Crystal record: BaMg2LaMn (P4/mmm)

This crystal was modelled from BaMg2LaCo (P4/mmm) by replacing Co by Mn.

Method
VASP relaxed the cell in PBEsol, with PBE PAW potentials (Mg, Mn_pv, Ba_sv_GW, La), a 520 eV cutoff, Gaussian smearing of 0.1 eV. A copy was also relaxed with the machine-learned potential SevenNet-l3i5 and r2SCAN (GPAW).

Computing times, on virtual CPUs of a shared AMD EPYC server
Method | k-points | One run
PBEsol (VASP) | 8×8×8 | not given
r2SCAN (GPAW) | 8×8×8 | 13 min on 8 CPUs
SevenNet-l3i5 | n/a | under 1 s on 1 CPU
PBEsol+DMFT (w2dynamics) | 8×6×6 | not given
One run is the wall time to compute the 5-atom cell from scratch, at fixed geometry with those k-points, plus any analysis of its bands, orbitals and charges, which differs between methods. DMFT's k-points and times are for primitive cells, which can have fewer atoms, and one run covers its bands and all the iterations of its loop.

The formation energy's elemental references include antiferromagnetic fcc Mn. The density of states is a broadened average over interpolated bands, and can be 20% or more from the value at the Fermi level itself. Bulk BaMg2LaMn was computed with parallel spins. At its relaxed geometry under PBEsol, one antiparallel start ends within 15 meV per magnetic atom, so the true order is left open.

Structure
{"space_group": "P4/mmm (No. 123)", "abc_angstrom": [5.371, 5.371, 4.943], "angles": [90, 90, 90], "sites": [["Mg", "2e", 0, 0.5, 0.5], ["Mn", "1d", 0.5, 0.5, 0.5], ["Ba", "1a", 0, 0, 0], ["La", "1c", 0.5, 0.5, 0]]}

Stability
At 0 K, SevenNet-l3i5 finds it unstable, with imaginary vibration at the zone centre (down to 93i cm⁻¹). In PBEsol it is unstable against its elements.

Properties
Property | PBEsol | SevenNet-l3i5 | r2SCAN
Formation energy (eV/atom) | 0.194 | 0.213 | n/a
Spin moment per atom (μB) | 0.29 | n/a | 0.53
Volume per atom (Å³) | 28.52 | 30.07 | n/a
Density of states at E_F (states/eV per atom) | 1.05 | n/a | 0.79

It has no band gap in PBEsol. In Quantum ESPRESSO, PBEsol gives a spin moment per atom of 0.34 μB. The hybrid HSE06 in the program VASP has no result, as it failed a test of convergence. The hybrid N12-SX in the program VASP has no result, as it failed a test of convergence. Dynamical mean-field theory (PBEsol+DMFT in w2dynamics; U = 6 eV and J = 0.76 eV on Mn d; no 4f states) describes the paramagnet at 600 K. Such results depend on U and J. The paramagnet is a metal whose carriers scatter strongly off the large moments of Mn, so no mass enhancement is given. It has unscreened d moments of up to 2.2 μB.